Crystal record: CsVSe2O8 (P321)

The starting structure is that of CsScS2O8 (P321), with Sc replaced by V, and S replaced by Se.

Method
VASP relaxed the atoms and the lattice in PBE+U, with PBE PAW potentials (O, V_pv, Se, Cs_sv), a 520 eV cutoff, Gaussian smearing of 0.05 eV, U = 3.25 eV on V d and 5×5×3 k-points along the computed cell's own vectors. r2SCAN was run once at that geometry, with no U, from the same starting spins. The spins are collinear and spin–orbit coupling is left out, so no moment has an orbital part. An atom's moment is the part within a sphere round it, so the atoms' moments needn't add up to the cell's. In a test, such moments on V to Ni lay typically 0.2 to 0.4 μB from measured ordered moments. In a test, a search of spin orders like the one below ended with antiparallel spins for three in four known antiferromagnets, and with parallel ones for seven in eight ferromagnets.

Computing times, on virtual CPUs of a shared Intel Xeon server
Method | k-points | Work | Runs | Total CPU time
PBE+U (VASP) | 5×5×3 | 1 cell of 12 atoms, relaxed | 9 | 2.1 h
r2SCAN (VASP) | 5×5×3 | 1 cell of 12 atoms, fixed geometry | 1 | 8.3 min
A total includes any relaxation, mostly from another method's geometry, and further runs for band edges, spin states, other properties or references, whose cells and meshes can differ.

A machine-learned potential finds that the relaxed structure, once disturbed, distorts and gains about 45 meV per atom or more. The PBE+U formation energy is against the pure elements, each relaxed by the same method but with no U on V. It includes the fitted corrections of Wang et al. (2021) that the Materials Project uses: −0.687 eV for each O and −1.700 eV for each V. In a test on known compounds, such values lay typically 0.05 eV per atom from measured enthalpies, and over 0.18 in one case of ten. It doesn't show whether the crystal is stable against other compounds.

Structure
The crystal is trigonal, P321 (No. 150), with a = 5.382 Å, c = 9.053 Å. These and the sites are of the conventional cell, and the computed one has 12 atoms.

Element | Site | Position | Spin moment in PBE+U (μB) | Spin moment in r2SCAN (μB)
O | 6g | 0.1040, 0.3331, 0.1418 | 0.00 | 0.00
O | 2d | 1/3, 2/3, 0.3828 | 0.00 | 0.00
V | 1a | 0, 0, 0 | 1.87 | 1.82
Se | 2d | 1/3, 2/3, 0.2012 | 0.02 | 0.02
Cs | 1b | 0, 0, 1/2 | 0.00 | 0.00

Results
Net spin moment of the 12-atom cell: PBE+U gives 2.00 μB, r2SCAN gives 2.00 μB
Formation energy: PBE+U gives −1.621 eV/atom
Volume: PBE+U gives 18.92 Å³ per atom

In PBE+U the state given has parallel spins, and a gap at the computed k-points. Its spins started with sizes of 3 μB on V. The crystal was first relaxed from a start with parallel spins, and two other patterns of signs were then tried at that geometry. The first state is the one given. The nearest other had antiparallel spins that cancel, and lay within 1 meV per atom of V of it, above or below. So small a difference leaves the true order open. The relaxation kept the symmetry of the atoms and their starting spins. Any distortions of under 0.02 Å were then averaged out.